Relaxed structures: Pd9AgSn2

One point defect at a time was put into Pd9AgSn2: Sn vacancy; C interstitial. The perfect cell has 24 atoms. Its lattice was held, and the atoms relaxed.

Pd9AgSn2 (P4/mmm), relaxed in r2SCAN:
{"group": "P4/mmm", "cell": {"a": 4.011, "c": 11.822}, "sites": [["Ag", "1c", 0.5, 0.5, 0], ["Pd", "1a", 0, 0, 0], ["Pd", "2e", 0, 0.5, 0.5], ["Pd", "2g", 0, 0, 0.3339], ["Pd", "4i", 0, 0.5, 0.167], ["Sn", "2h", 0.5, 0.5, 0.3289]]}

Pd9AgSn2 (P4/mmm), relaxed in PBEsol:
{"group": "P4/mmm", "cell": {"a": 3.973, "c": 11.77}, "sites": [["Ag", "1c", 0.5, 0.5, 0], ["Pd", "1a", 0, 0, 0], ["Pd", "2e", 0, 0.5, 0.5], ["Pd", "2g", 0, 0, 0.3336], ["Pd", "4i", 0, 0.5, 0.1659], ["Sn", "2h", 0.5, 0.5, 0.3288]]}

A neutral Sn vacancy in Pd9AgSn2 (P4/mmm), 24-atom cell, relaxed in r2SCAN:
{"group": "I4mm", "cell": {"a": 5.672, "c": 23.644}, "sites": [["Ag", "2a", 0, 0, 0.0011], ["Ag", "2a", 0, 0, 0.5018], ["Pd", "4b", 0, 0.5, 0.0013], ["Pd", "4b", 0, 0.5, 0.1667], ["Pd", "4b", 0, 0.5, 0.3324], ["Pd", "8c", 0.2472, 0.2472, 0.0857], ["Pd", "8c", 0.2494, 0.2494, 0.2484], ["Pd", "8c", 0.2497, 0.2497, 0.9163], ["Sn", "2a", 0, 0, 0.3327], ["Sn", "2a", 0, 0, 0.6652], ["Sn", "2a", 0, 0, 0.8325]]}

A neutral Sn vacancy in Pd9AgSn2 (P4/mmm), 24-atom cell, relaxed in PBEsol:
{"group": "I4mm", "cell": {"a": 5.618, "c": 23.539}, "sites": [["Ag", "2a", 0, 0, 0.0012], ["Ag", "2a", 0, 0, 0.5019], ["Pd", "4b", 0, 0.5, 0.0014], ["Pd", "4b", 0, 0.5, 0.1664], ["Pd", "4b", 0, 0.5, 0.3325], ["Pd", "8c", 0.247, 0.247, 0.0852], ["Pd", "8c", 0.2488, 0.2488, 0.248], ["Pd", "8c", 0.2497, 0.2497, 0.917], ["Sn", "2a", 0, 0, 0.3331], ["Sn", "2a", 0, 0, 0.6651], ["Sn", "2a", 0, 0, 0.8325]]}

A neutral C interstitial in Pd9AgSn2 (P4/mmm), 24-atom cell, relaxed in r2SCAN:
{"group": "Fmmm", "cell": {"a": 8.022, "b": 8.022, "c": 23.644}, "sites": [["Ag", "8g", 0.2275, 0, 0], ["C", "4b", 0, 0, 0.5], ["Pd", "8f", 0.25, 0.25, 0.25], ["Pd", "8h", 0, 0.2449, 0.5], ["Pd", "8i", 0, 0, 0.0869], ["Pd", "8i", 0, 0, 0.2476], ["Pd", "8i", 0, 0, 0.4155], ["Pd", "16j", 0.25, 0.25, 0.0861], ["Pd", "16m", 0, 0.2422, 0.3321], ["Sn", "16n", 0.2468, 0, 0.1662]]}

A neutral C interstitial in Pd9AgSn2 (P4/mmm), 24-atom cell, relaxed in PBEsol:
{"group": "Fmmm", "cell": {"a": 7.945, "b": 7.945, "c": 23.539}, "sites": [["Ag", "8g", 0.2307, 0, 0], ["C", "4b", 0, 0, 0.5], ["Pd", "8f", 0.25, 0.25, 0.25], ["Pd", "8h", 0, 0.2462, 0.5], ["Pd", "8i", 0, 0, 0.0858], ["Pd", "8i", 0, 0, 0.2487], ["Pd", "8i", 0, 0, 0.4154], ["Pd", "16j", 0.25, 0.25, 0.0855], ["Pd", "16m", 0, 0.2447, 0.3323], ["Sn", "16n", 0.2466, 0, 0.1661]]}
